Relaxed structures: CdHg2S3

In CdHg2S3, one S atom in 18 (site 3 of 3) was replaced by P, Se or Br. All runs used one cell of 36 atoms, in which the atoms and the lattice relaxed.

CdHg2S3 (Cc), relaxed in r2SCAN+D3(BJ):
{"group": "Cc", "cell": {"a": 7.198, "b": 12.473, "c": 7.205, "beta": 109.48}, "sites": [["Cd", "4a", 0.0008, 0.4165, 0.001], ["Hg", "4a", 0.0006, 0.251, 0.5004], ["Hg", "4a", 0.4999, 0.4171, 0.5006], ["S", "4a", 0.1236, 0.4184, 0.3733], ["S", "4a", 0.1242, 0.2509, 0.8761], ["S", "4a", 0.1274, 0.0839, 0.3764]]}

P substituting for S (site 3 of 3) in CdHg2S3 (Cc), 1 in 18, relaxed in r2SCAN:
36
Lattice="-1.1959 -6.2695 -6.8317 -1.2012 6.2752 -6.836 9.6189 -0.0017 -6.825" pbc="T T T"
P 7.324 1.05 -17.898
Hg 6.109 -0.91 -17.106
S 5.998 -1.082 -14.506
S 2.403 1.035 -14.517
S 5.981 3.178 -14.514
Cd 8.405 -1.051 -13.666
Cd 1.187 -1.039 -13.677
Hg 4.849 1.045 -13.681
Hg 8.406 3.16 -13.677
Hg 4.818 -3.18 -13.615
Hg 8.401 -5.238 -13.489
S 4.818 -3.142 -11.063
S 1.226 -1.039 -11.127
S 8.374 -1.019 -11.12
S 4.805 1.054 -11.101
S 1.222 3.142 -11.115
S 8.369 3.118 -11.107
S 4.819 5.252 -11.09
Hg 7.313 -3.26 -10.289
Hg -0.038 -3.115 -10.289
Cd 3.619 -5.224 -10.222
Hg 3.627 -1.045 -10.225
Cd 0.077 1.049 -10.215
Cd 7.199 1.046 -10.237
Hg 3.633 3.166 -10.24
S -0.042 -3.131 -7.726
S 3.609 -1.052 -7.666
S 0.006 1.037 -7.672
S 7.207 1.022 -7.706
S 3.598 3.145 -7.677
S -0.001 5.237 -7.728
Hg 2.345 -3.157 -6.854
Cd 6.005 -1.029 -6.793
Hg 2.411 1.045 -6.802
S 2.418 1.051 -4.249
Hg 1.156 -1.052 -3.452

P substituting for S (site 3 of 3) in CdHg2S3 (Cc), 1 in 18, relaxed in PBEsol:
36
Lattice="-1.1882 -6.2145 -6.7706 -1.1911 6.2178 -6.7731 9.5327 -0.0009 -6.7605" pbc="T T T"
P 7.24 1.041 -17.735
Hg 6.043 -0.919 -16.947
S 5.945 -1.069 -14.374
S 2.378 1.026 -14.386
S 5.928 3.146 -14.379
Cd 1.172 -1.031 -13.551
Hg 4.796 1.035 -13.552
Hg 4.775 -3.148 -13.495
Cd 8.33 -1.041 -13.538
Hg 8.329 3.121 -13.545
Hg 8.331 -5.189 -13.382
S 4.772 -3.114 -10.964
S 1.21 -1.028 -11.023
S 8.303 -1.012 -11.014
S 4.761 1.044 -10.998
S 1.205 3.11 -11.011
S 8.298 3.09 -11
S 4.775 5.199 -10.986
Hg 7.237 -3.212 -10.185
Hg -0.033 -3.087 -10.191
Cd 3.584 -5.179 -10.134
Hg 3.59 -1.038 -10.135
Cd 0.054 1.037 -10.126
Cd 7.134 1.036 -10.142
Hg 3.593 3.133 -10.145
S -0.038 -3.105 -7.652
S -0.005 5.186 -7.652
S 3.577 -1.043 -7.597
S 0.008 1.026 -7.603
S 7.145 1.016 -7.633
S 3.567 3.118 -7.605
Hg 2.332 -3.124 -6.785
Cd 5.954 -1.017 -6.731
Hg 2.392 1.036 -6.743
S 2.394 1.042 -4.211
Hg 1.153 -1.042 -3.415

P substituting for S (site 3 of 3) in CdHg2S3 (Cc), 1 in 18, relaxed in r2SCAN+D3(BJ):
36
Lattice="-1.1905 -6.2383 -6.7976 -1.1929 6.2418 -6.8004 9.5656 -0.0003 -6.7904" pbc="T T T"
P 7.291 1.045 -17.806
Hg 6.079 -0.906 -17.019
S 5.962 -1.081 -14.435
S 2.392 1.029 -14.44
S 5.946 3.164 -14.441
Cd 1.179 -1.034 -13.608
Cd 8.356 -1.046 -13.599
Hg 4.827 1.038 -13.612
Hg 8.361 3.146 -13.611
Hg 4.791 -3.168 -13.54
Hg 8.357 -5.212 -13.423
S 1.219 -1.036 -11.071
S 8.322 -1.013 -11.066
S 1.219 3.127 -11.059
S 8.318 3.102 -11.054
S 4.792 -3.126 -11.003
S 4.776 1.049 -11.046
S 4.798 5.226 -11.03
Cd 3.599 -5.198 -10.167
Hg 7.273 -3.243 -10.232
Hg -0.042 -3.099 -10.243
Hg 3.607 -1.039 -10.17
Cd 0.084 1.044 -10.159
Cd 7.156 1.042 -10.184
Hg 3.617 3.152 -10.185
S -0.046 -3.118 -7.692
S 7.17 1.017 -7.667
S 0 5.211 -7.693
S 3.586 -1.048 -7.624
S 0.006 1.03 -7.63
S 3.579 3.128 -7.636
Hg 2.327 -3.144 -6.82
Cd 5.97 -1.02 -6.756
Hg 2.4 1.04 -6.763
S 2.405 1.046 -4.224
Hg 1.145 -1.049 -3.443

Se substituting for S (site 3 of 3) in CdHg2S3 (Cc), 1 in 18, relaxed in r2SCAN:
36
Lattice="-1.2034 -6.2844 -6.8447 -1.2032 6.2841 -6.8444 9.676 0 -6.839" pbc="T T T"
Se 7.285 1.054 -17.958
Hg 6.024 -1.111 -17.071
S 6.062 -1.067 -14.507
S 2.423 1.027 -14.548
S 6.04 3.164 -14.505
Hg 4.846 -3.165 -13.656
Cd 1.223 -1.05 -13.69
Hg 4.843 1.04 -13.687
S 4.818 -3.15 -11.095
S 1.231 -1.032 -11.144
S 8.466 -1.011 -11.136
S 4.851 1.054 -11.114
S 1.228 3.135 -11.127
S 8.464 3.113 -11.12
S 4.822 5.255 -11.118
Hg 0.011 -3.117 -10.287
Cd 7.251 1.049 -10.269
Hg 3.642 3.15 -10.251
Cd 3.634 -5.237 -10.245
Hg 7.232 -3.065 -10.224
Hg 3.636 -1.035 -10.247
Cd 0.095 1.048 -10.226
S 0.002 -3.117 -7.718
S 3.646 -1.051 -7.682
S 0.016 1.027 -7.689
S 7.23 1.027 -7.726
S 3.627 3.151 -7.685
S 0.029 5.219 -7.717
Hg -1.211 -5.242 -6.935
Hg 2.419 -3.156 -6.852
Hg -1.198 3.136 -6.855
Cd -1.201 -1.049 -6.844
Cd 6.046 -1.04 -6.815
Hg 2.435 1.045 -6.816
S 2.436 1.054 -4.255
Hg 1.21 -1.056 -3.443

Se substituting for S (site 3 of 3) in CdHg2S3 (Cc), 1 in 18, relaxed in PBEsol:
36
Lattice="-1.1996 -6.2371 -6.7884 -1.1994 6.2365 -6.788 9.5776 -0.0001 -6.7707" pbc="T T T"
Se 7.194 1.045 -17.797
Hg 5.947 -1.107 -16.918
S 5.988 -1.057 -14.378
S 2.386 1.022 -14.423
S 5.968 3.139 -14.378
Cd 1.196 -1.04 -13.574
Hg 4.783 1.035 -13.563
Hg 4.784 -3.139 -13.54
S 4.761 -3.127 -11
S 1.207 -1.029 -11.049
S 8.377 -1.005 -11.032
S 4.79 1.045 -11.014
S 1.203 3.113 -11.032
S 8.374 3.09 -11.016
S 4.765 5.212 -11.019
Cd 3.589 -5.199 -10.157
Hg 0 -3.098 -10.198
Hg 3.591 -1.031 -10.158
Cd 7.172 1.039 -10.175
Hg 3.593 3.124 -10.161
Hg 7.149 -3.039 -10.13
Cd 0.085 1.038 -10.14
S -0.005 -3.094 -7.652
S 7.156 1.021 -7.651
S 0.017 5.179 -7.65
S 3.602 -1.043 -7.615
S 0.008 1.022 -7.623
S 3.584 3.127 -7.618
Hg -1.205 -5.201 -6.877
Hg 2.39 -3.13 -6.791
Cd -1.197 -1.041 -6.789
Cd 5.982 -1.031 -6.753
Hg 2.406 1.037 -6.759
Hg -1.196 3.112 -6.796
S 2.408 1.045 -4.219
Hg 1.197 -1.046 -3.408

Se substituting for S (site 3 of 3) in CdHg2S3 (Cc), 1 in 18, relaxed in r2SCAN+D3(BJ):
36
Lattice="-1.1968 -6.2514 -6.809 -1.1966 6.2511 -6.8088 9.625 0 -6.8038" pbc="T T T"
Se 7.247 1.049 -17.866
Hg 5.993 -1.105 -16.982
S 2.411 1.021 -14.472
S 6.031 -1.063 -14.431
S 6.008 3.147 -14.429
Hg 4.821 -3.15 -13.583
Cd 1.216 -1.045 -13.619
Hg 4.818 1.033 -13.617
S 1.225 -1.026 -11.087
S 8.421 -1.005 -11.079
S 4.825 1.05 -11.058
S 1.223 3.119 -11.07
S 8.42 3.097 -11.064
S 4.797 5.229 -11.06
S 4.792 -3.133 -11.036
Cd 3.615 -5.209 -10.191
Hg 0.011 -3.098 -10.235
Hg 7.194 -3.048 -10.17
Hg 3.618 -1.027 -10.192
Cd 0.095 1.043 -10.172
Cd 7.213 1.045 -10.217
Hg 3.624 3.134 -10.196
S 0.001 -3.101 -7.679
S 7.191 1.02 -7.687
S 0.029 5.191 -7.678
S 3.627 -1.047 -7.641
S 0.017 1.021 -7.648
S 3.608 3.133 -7.645
Hg -1.205 -5.216 -6.902
Hg 2.405 -3.141 -6.818
Cd -1.195 -1.045 -6.809
Cd 6.014 -1.035 -6.779
Hg 2.423 1.038 -6.779
Hg -1.191 3.119 -6.821
S 2.423 1.049 -4.231
Hg 1.204 -1.052 -3.427

Br substituting for S (site 3 of 3) in CdHg2S3 (Cc), 1 in 18, relaxed in r2SCAN:
36
Lattice="-1.1932 -6.3089 -6.8874 -1.1877 6.3073 -6.8869 9.7484 0.004 -6.9126" pbc="T T T"
Br 7.357 1.061 -18.093
Hg 5.936 -1.428 -17.088
S 2.462 1.021 -14.671
S 6.144 -1.044 -14.606
S 6.118 3.158 -14.611
Hg 4.91 -3.144 -13.76
Cd 1.285 -1.055 -13.779
Hg 4.856 1.052 -13.773
S 4.857 -3.169 -11.195
S 1.266 -1.022 -11.231
S 8.594 -0.992 -11.245
S 4.922 1.059 -11.202
S 1.255 3.129 -11.209
S 8.59 3.117 -11.219
S 4.859 5.274 -11.218
Cd 7.334 1.059 -10.387
Cd 3.679 -5.258 -10.322
Hg 0.104 -3.12 -10.321
Hg 3.675 -1.02 -10.317
Cd 0.183 1.046 -10.26
Hg 3.668 3.131 -10.318
Hg 7.138 -2.748 -10.206
S 7.269 1.034 -7.815
S 0.053 -3.114 -7.742
S 3.706 -1.052 -7.744
S 0.044 1.019 -7.742
S 3.673 3.17 -7.748
S 0.063 5.22 -7.745
Hg -1.201 -5.254 -7.329
Hg 2.513 -3.16 -6.897
Cd -1.183 -1.053 -6.891
Cd 6.115 -1.057 -6.877
Hg 2.489 1.052 -6.866
Hg -1.184 3.125 -6.898
S 2.468 1.063 -4.298
Hg 1.304 -1.061 -3.437

Br substituting for S (site 3 of 3) in CdHg2S3 (Cc), 1 in 18, relaxed in PBEsol:
36
Lattice="-1.1775 -6.2561 -6.8101 -1.1772 6.254 -6.8082 9.6693 -0.0008 -6.839" pbc="T T T"
Br 7.299 1.05 -17.887
Hg 5.917 -1.39 -16.91
S 2.453 1.014 -14.496
S 6.098 -1.036 -14.44
S 6.074 3.129 -14.442
Hg 4.872 -3.126 -13.633
Cd 1.285 -1.047 -13.626
Hg 4.834 1.04 -13.629
S 4.821 -3.144 -11.079
S 1.26 -1.026 -11.097
S 8.522 -0.993 -11.112
S 4.875 1.049 -11.077
S 1.248 3.108 -11.085
S 8.515 3.084 -11.1
S 4.826 5.229 -11.089
Cd 7.268 1.044 -10.264
Cd 3.651 -5.215 -10.206
Hg 0.096 -3.105 -10.206
Hg 3.657 -1.022 -10.205
Hg 3.644 3.113 -10.208
Hg 7.091 -2.764 -10.104
Cd 0.2 1.036 -10.143
S 0.055 -3.082 -7.653
S 3.675 -1.042 -7.656
S 7.208 1.022 -7.718
S 3.639 3.14 -7.66
S 0.068 5.175 -7.651
S 0.046 1.009 -7.647
Hg -1.184 -5.211 -7.226
Hg 2.487 -3.134 -6.835
Cd 6.062 -1.051 -6.807
Cd -1.171 -1.045 -6.811
Hg 2.471 1.041 -6.802
Hg -1.165 3.1 -6.836
S 2.444 1.051 -4.249
Hg 1.287 -1.054 -3.395

Br substituting for S (site 3 of 3) in CdHg2S3 (Cc), 1 in 18, relaxed in r2SCAN+D3(BJ):
36
Lattice="-1.1831 -6.2766 -6.8473 -1.1801 6.2737 -6.8451 9.7009 0.0011 -6.8758" pbc="T T T"
Br 7.31 1.054 -17.991
Hg 5.915 -1.42 -16.995
S 2.453 1.012 -14.585
S 6.122 -1.036 -14.522
S 6.093 3.135 -14.525
Hg 4.894 -3.128 -13.689
Cd 1.286 -1.055 -13.699
Hg 4.834 1.041 -13.697
S 1.261 -1.018 -11.165
S 8.561 -0.99 -11.177
S 8.555 3.099 -11.156
S 4.835 5.245 -11.154
S 4.835 -3.154 -11.135
S 4.902 1.053 -11.139
S 1.248 3.11 -11.145
Cd 3.664 -5.232 -10.266
Hg 0.112 -3.106 -10.253
Hg 3.661 -1.016 -10.262
Cd 7.303 1.052 -10.329
Hg 3.65 3.112 -10.261
Hg 7.107 -2.739 -10.152
Cd 0.175 1.04 -10.203
S 7.23 1.026 -7.77
S 0.057 -3.097 -7.689
S 3.692 -1.045 -7.702
S 0.048 1.009 -7.697
S 3.657 3.152 -7.704
S 0.065 5.189 -7.689
Hg -1.193 -5.228 -7.281
Hg 2.507 -3.142 -6.863
Hg -1.174 3.101 -6.859
Cd 6.089 -1.056 -6.84
Cd -1.173 -1.049 -6.845
Hg 2.481 1.046 -6.83
S 2.454 1.057 -4.273
Hg 1.306 -1.057 -3.408
